Relaxed structures: CsRbS2

The amount of Se in CsRbS2 was varied, by putting it in place of one S atom in cells of 48, 32 and 16 atoms. In each cell the atoms and the lattice relaxed.

Se substituting for S in CsRbS2 (Imm2), 4.17% Se, relaxed in HSE06:
48
Lattice="-5.1352 7.2177 8.8832 -5.1363 7.2071 -8.8752 -10.2719 -7.2126 -0.0049" pbc="T T T"
Se -15.4 2.45 -6.486
S -10.258 2.56 -6.483
S -10.254 4.673 -6.481
S -5.131 4.656 -6.476
Cs -12.834 -3.607 -4.407
Cs -12.794 3.619 -4.37
Cs -7.699 3.609 -4.401
Cs -7.745 10.82 -4.377
Rb -10.274 -0.002 -3.984
Rb -10.268 7.218 -3.974
Rb -5.135 7.157 -3.93
S -2.573 1.046 -2.069
S -17.958 6.153 -2.064
S -12.827 -1.066 -2.023
S -7.702 -1.051 -2.049
S -12.835 1.047 -2.031
S -7.703 1.061 -2.049
S -7.716 6.148 -2.016
S -12.838 6.168 -2.03
S -12.837 8.28 -2.031
S -7.708 8.261 -2.023
Cs -15.409 0.008 0.046
Cs -10.259 0.006 0.039
Cs -5.128 0.012 0.026
Cs -15.417 7.223 0.039
Cs -10.277 14.35 -0.031
Cs -10.278 7.216 0.052
Rb -7.664 -3.58 0.431
Rb -2.598 3.628 0.438
Rb -17.971 3.603 0.46
Rb -12.843 3.612 0.456
Rb -7.718 3.611 0.454
Rb -12.835 10.817 0.461
S -10.266 -2.506 2.427
S -15.407 2.558 2.395
S -10.283 2.554 2.394
S -5.15 2.557 2.39
S -15.408 4.67 2.397
S -10.282 4.666 2.396
S -5.152 4.67 2.395
S -10.267 9.761 2.404
Cs -12.842 3.613 4.476
Cs -7.718 3.605 4.468
Rb -15.409 0.008 4.868
Rb -10.261 0.006 4.89
Rb -10.283 7.218 4.881
S -12.839 1.058 6.82
S -7.725 6.151 6.804

Se substituting for S in CsRbS2 (Imm2), 4.17% Se, relaxed in PBEsol:
48
Lattice="-5.0248 7.125 8.6928 -5.0251 7.1169 -8.6865 -10.0506 -7.1214 -0.0035" pbc="T T T"
Se -15.066 2.4 -6.352
S -10.037 2.515 -6.344
S -10.032 4.63 -6.342
S -5.018 4.613 -6.334
Cs -12.557 -3.561 -4.293
Cs -12.519 3.574 -4.262
Cs -7.532 3.565 -4.29
Cs -7.576 10.681 -4.269
Rb -10.053 0.003 -3.918
Rb -10.047 7.127 -3.908
Rb -5.025 7.06 -3.862
S -12.549 -1.063 -1.977
S -7.537 -1.049 -2.004
S -2.516 1.047 -2.022
S -12.56 1.051 -1.989
S -7.537 1.065 -2.004
S -17.567 6.061 -2.023
S -12.561 6.077 -1.987
S -7.552 6.056 -1.97
S -12.561 8.191 -1.986
S -7.542 8.17 -1.98
Cs -5.018 0.011 0.043
Cs -10.053 14.162 -0.017
Cs -15.076 0.008 0.063
Cs -10.039 0.008 0.055
Cs -15.084 7.132 0.055
Cs -10.058 7.125 0.068
Rb -7.499 -3.534 0.402
Rb -17.583 3.557 0.431
Rb -12.568 3.567 0.427
Rb -7.553 3.564 0.427
Rb -2.543 3.58 0.409
Rb -12.556 10.682 0.433
S -15.075 2.512 2.346
S -10.064 2.506 2.344
S -5.04 2.509 2.34
S -15.076 4.626 2.347
S -10.062 4.62 2.345
S -5.042 4.623 2.344
S -10.046 -2.464 2.375
S -10.044 9.624 2.354
Cs -12.566 3.568 4.399
Cs -7.552 3.557 4.389
Rb -15.076 0.006 4.748
Rb -10.039 0.008 4.766
Rb -10.062 7.126 4.758
S -12.562 1.058 6.676
S -7.56 6.058 6.657

Se substituting for S in CsRbS2 (Imm2), 4.17% Se, relaxed in r2SCAN:
48
Lattice="-5.0988 7.2508 8.8222 -5.0984 7.2436 -8.8162 -10.1982 -7.2479 -0.0027" pbc="T T T"
Se -15.289 2.461 -6.445
S -10.181 2.577 -6.442
S -10.177 4.697 -6.439
S -5.088 4.677 -6.435
Cs -12.741 -3.625 -4.341
Cs -12.701 3.638 -4.307
Cs -7.636 3.628 -4.338
Cs -7.69 10.871 -4.314
Rb -10.2 0.003 -3.988
Rb -10.197 7.255 -3.978
Rb -5.1 7.185 -3.932
S -2.553 1.05 -2.054
S -17.824 6.187 -2.054
S -12.734 -1.068 -2.013
S -7.646 -1.052 -2.038
S -12.745 1.052 -2.026
S -7.647 1.068 -2.038
S -12.747 6.201 -2.021
S -7.664 6.178 -2.004
S -12.746 8.32 -2.019
S -7.654 8.298 -2.016
Cs -10.199 14.414 0.001
Cs -15.297 0.006 0.078
Cs -10.189 0.007 0.071
Cs -5.09 0.011 0.061
Cs -10.207 7.25 0.085
Cs -15.302 7.258 0.076
Rb -7.609 -3.596 0.401
Rb -17.839 3.619 0.426
Rb -12.753 3.628 0.422
Rb -7.664 3.625 0.424
Rb -2.583 3.644 0.408
Rb -12.738 10.872 0.428
S -10.195 -2.523 2.409
S -15.295 2.569 2.378
S -10.213 2.566 2.375
S -5.116 2.57 2.372
S -15.298 4.689 2.377
S -10.211 4.685 2.376
S -5.119 4.69 2.377
S -10.189 9.809 2.383
Cs -12.751 3.63 4.483
Cs -7.666 3.62 4.472
Rb -15.295 0.006 4.814
Rb -10.19 0.01 4.829
Rb -10.206 7.251 4.819
S -12.745 1.062 6.777
S -7.669 6.182 6.754

Se substituting for S in CsRbS2 (Imm2), 4.17% Se, relaxed in r2SCAN+rVV10:
48
Lattice="-5.0108 7.2163 8.7186 -5.0115 7.2124 -8.7159 -10.0235 -7.2152 -0.0019" pbc="T T T"
Se -15.022 2.439 -6.372
S -10.007 2.566 -6.368
S -10.005 4.683 -6.364
S -5.002 4.667 -6.355
Cs -12.519 -3.605 -4.259
Cs -7.51 3.615 -4.257
Cs -12.482 3.621 -4.225
Cs -7.557 10.817 -4.238
Rb -10.029 0.005 -3.977
Rb -10.02 7.223 -3.964
Rb -5.012 7.145 -3.911
S -12.512 -1.067 -1.982
S -7.518 -1.048 -2.017
S -12.524 1.05 -1.998
S -2.512 1.049 -2.034
S -7.518 1.068 -2.015
S -7.535 6.147 -1.973
S -17.514 6.156 -2.038
S -12.527 6.174 -1.996
S -12.526 8.29 -1.993
S -7.522 8.263 -1.988
Cs -10.027 14.342 0.019
Cs -15.034 0.005 0.111
Cs -10.009 0.004 0.104
Cs -5.005 0.011 0.087
Cs -15.043 7.228 0.103
Cs -10.033 7.221 0.118
Rb -7.479 -3.581 0.361
Rb -17.534 3.607 0.387
Rb -12.535 3.613 0.38
Rb -7.534 3.608 0.385
Rb -2.534 3.621 0.369
Rb -12.52 10.828 0.388
S -15.033 2.558 2.349
S -10.041 2.55 2.346
S -5.027 2.551 2.345
S -15.035 4.674 2.348
S -10.037 4.666 2.347
S -5.028 4.667 2.349
S -10.018 -2.518 2.383
S -10.015 9.768 2.356
Cs -7.535 3.601 4.446
Cs -12.534 3.614 4.459
Rb -15.032 0.003 4.721
Rb -10.008 0.011 4.738
Rb -10.038 7.22 4.723
S -12.526 1.059 6.696
S -7.543 6.149 6.667

Se substituting for S in CsRbS2 (Imm2), 6.25% Se, relaxed in HSE06:
32
Lattice="0 7.2087 -8.8864 0 7.2245 8.8993 10.278 7.2166 0.0065" pbc="T T T"
S 5.155 9.775 -6.487
S 5.158 11.888 -6.485
Cs 2.615 10.83 -4.38
Cs 7.712 10.827 -4.402
Rb 5.127 7.222 -3.991
Rb 5.151 14.438 -3.985
Rb 0 7.165 -3.929
S 7.703 8.273 -2.059
S 2.592 13.377 -2.061
S 2.585 6.155 -2.019
S 2.577 8.268 -2.024
S 7.693 13.372 -2.013
S 7.701 15.485 -2.018
Cs 0 7.222 0.05
Cs 5.158 7.231 0.046
Cs 0 14.363 -0.029
Cs 5.12 14.448 0.052
Rb 2.609 3.635 0.442
Rb 7.669 10.851 0.448
Rb 2.565 10.823 0.469
Rb 7.713 18.04 0.476
Se 0 2.458 2.398
S 0 4.709 2.435
S 0 9.769 2.409
S 5.123 9.783 2.405
S 0 11.882 2.412
S 5.12 11.896 2.408
Cs 2.566 10.835 4.491
Cs 7.663 10.838 4.513
Rb 0 7.225 4.89
S 2.575 8.281 6.834
S 7.686 13.385 6.832

Se substituting for S in CsRbS2 (Imm2), 6.25% Se, relaxed in PBEsol:
32
Lattice="0 7.1196 -8.6986 0 7.1305 8.7074 10.0574 7.125 0.0044" pbc="T T T"
S 5.045 9.64 -6.351
S 5.048 11.754 -6.348
Cs 2.559 10.692 -4.273
Cs 7.548 10.692 -4.293
Rb 0 7.066 -3.861
Rb 5.014 7.133 -3.929
Rb 5.043 14.258 -3.924
S 2.532 6.065 -1.974
S 2.52 8.179 -1.983
S 7.538 8.184 -2.015
S 2.539 13.195 -2.023
S 7.526 13.19 -1.97
S 7.537 15.304 -1.979
Cs 0 14.175 -0.019
Cs 0 7.129 0.064
Cs 5.047 7.14 0.061
Cs 5.01 14.265 0.065
Rb 2.552 3.587 0.414
Rb 2.51 10.687 0.436
Rb 7.505 10.712 0.419
Rb 7.547 17.812 0.44
Se 0 2.405 2.343
S 0 4.659 2.384
S 0 9.631 2.355
S 5.012 9.645 2.352
S 0 11.746 2.359
S 5.009 11.76 2.355
Cs 2.509 10.697 4.41
Cs 7.499 10.697 4.43
Rb 0 7.134 4.768
S 2.52 8.19 6.688
S 7.518 13.201 6.68

Se substituting for S in CsRbS2 (Imm2), 6.25% Se, relaxed in r2SCAN:
32
Lattice="0 7.2495 -8.8228 0 7.2605 8.8317 10.2069 7.255 0.0044" pbc="T T T"
S 5.122 9.833 -6.445
S 5.125 11.953 -6.443
Cs 2.599 10.887 -4.316
Cs 7.662 10.886 -4.336
Rb 5.088 7.263 -3.996
Rb 5.119 14.518 -3.992
Rb 0 7.195 -3.929
S 2.579 13.453 -2.055
S 2.569 6.191 -2.006
S 2.557 8.311 -2.017
S 7.648 8.317 -2.046
S 7.638 13.446 -2.002
S 7.65 15.566 -2.013
Cs 0 14.432 -0.001
Cs 0 7.259 0.081
Cs 5.119 7.271 0.08
Cs 5.088 14.526 0.085
Rb 2.591 3.653 0.41
Rb 2.546 10.882 0.431
Rb 7.616 10.908 0.415
Rb 7.661 18.137 0.435
Se 0 2.467 2.375
S 0 4.727 2.416
S 0 9.823 2.385
S 5.085 9.839 2.382
S 0 11.943 2.389
S 5.082 11.958 2.384
Cs 2.545 10.892 4.491
Cs 7.608 10.892 4.511
Rb 0 7.263 4.828
S 2.559 8.323 6.781
S 7.628 13.458 6.772

Se substituting for S in CsRbS2 (Imm2), 6.25% Se, relaxed in r2SCAN+rVV10:
32
Lattice="0 7.2153 -8.729 0 7.2199 8.7326 10.0309 7.2176 0.0018" pbc="T T T"
S 5.035 9.783 -6.379
S 5.036 11.9 -6.375
Cs 7.528 10.835 -4.263
Cs 2.555 10.829 -4.245
Rb 4.997 7.231 -3.989
Rb 5.034 14.449 -3.987
Rb 0 7.151 -3.912
S 2.528 6.157 -1.981
S 2.513 8.273 -1.993
S 7.516 8.281 -2.026
S 2.538 13.382 -2.043
S 7.503 13.375 -1.979
S 7.518 15.491 -1.991
Cs 0 14.351 0.016
Cs 0 7.22 0.11
Cs 5.035 7.235 0.108
Cs 4.996 14.452 0.11
Rb 2.545 3.631 0.373
Rb 2.503 10.829 0.387
Rb 7.486 10.849 0.374
Rb 7.528 18.046 0.389
Se 0 2.441 2.349
S 0 4.697 2.39
S 0 9.77 2.356
S 4.996 9.786 2.352
S 0 11.887 2.362
S 4.995 11.902 2.356
Cs 2.502 10.837 4.468
Cs 7.476 10.831 4.486
Rb 0 7.225 4.74
S 2.515 8.283 6.705
S 7.493 13.385 6.688

Se substituting for S in CsRbS2 (Imm2), 12.5% Se, relaxed in HSE06:
16
Lattice="-5.1535 -7.2316 -0.0146 -5.1535 7.2316 0.0146 -5.1535 -0.0179 -8.9262" pbc="T T T"
Cs -10.307 0.003 -8.892
Rb -7.703 -3.606 -8.485
Rb -7.757 3.625 -8.471
Se -10.307 -4.765 -6.531
S -10.307 -2.513 -6.491
S -10.307 2.557 -6.519
S -10.307 4.67 -6.509
Cs -7.692 -3.61 -4.417
Cs -7.768 3.621 -4.402
Rb -10.307 -0.006 -4.013
Rb -5.153 -0.041 -3.966
S -7.721 -1.065 -2.058
S -2.586 -1.065 -2.058
S -7.732 1.048 -2.059
S -2.575 1.048 -2.059
Cs -5.153 7.179 -0.014

Se substituting for S in CsRbS2 (Imm2), 12.5% Se, relaxed in PBEsol:
16
Lattice="-5.0426 -7.139 -0.0107 -5.0426 7.139 0.0107 -5.0426 -0.0133 -8.7362" pbc="T T T"
Cs -10.085 0.008 -8.687
Rb -7.538 -3.556 -8.323
Rb -7.59 3.583 -8.312
Se -10.085 -4.719 -6.393
S -10.085 -2.465 -6.351
S -10.085 2.512 -6.379
S -10.085 4.627 -6.37
Cs -7.529 -3.562 -4.304
Cs -7.599 3.577 -4.294
Rb -10.085 0.002 -3.943
Rb -5.043 -0.045 -3.899
S -7.555 -1.062 -2.014
S -2.53 -1.062 -2.014
S -7.565 1.053 -2.013
S -2.52 1.053 -2.013
Cs -5.043 7.082 0

Se substituting for S in CsRbS2 (Imm2), 12.5% Se, relaxed in r2SCAN:
16
Lattice="-5.118 -7.2697 -0.0105 -5.118 7.2697 0.0105 -5.118 -0.013 -8.861" pbc="T T T"
Cs -10.236 0.009 -8.793
Cs -10.236 7.198 -8.845
Rb -7.651 -3.62 -8.452
Rb -7.703 3.65 -8.441
Se -10.236 -4.787 -6.486
S -10.236 2.576 -6.475
S -10.236 4.697 -6.465
S -10.236 -2.527 -6.445
Cs -7.64 -3.628 -4.347
Cs -7.714 3.642 -4.336
Rb -10.236 0.001 -4.01
Rb -5.118 -0.046 -3.967
S -7.668 -1.065 -2.046
S -2.568 -1.065 -2.046
S -7.677 1.055 -2.047
S -2.559 1.055 -2.047

Se substituting for S in CsRbS2 (Imm2), 12.5% Se, relaxed in r2SCAN+rVV10:
16
Lattice="-5.0303 -7.2289 -0.0066 -5.0303 7.2289 0.0066 -5.0303 -0.0083 -8.766" pbc="T T T"
Cs -10.061 0.013 -8.67
Cs -10.061 7.157 -8.726
Rb -7.52 -3.595 -8.392
Rb -7.571 3.634 -8.386
Se -10.061 -4.763 -6.416
S -10.061 -2.506 -6.372
S -10.061 2.561 -6.405
S -10.061 4.678 -6.394
Cs -7.511 -3.606 -4.27
Cs -7.58 3.623 -4.264
Rb -10.061 0.008 -3.996
Rb -5.03 -0.049 -3.955
S -7.536 -1.06 -2.024
S -2.525 -1.06 -2.024
S -7.545 1.057 -2.021
S -2.516 1.057 -2.021
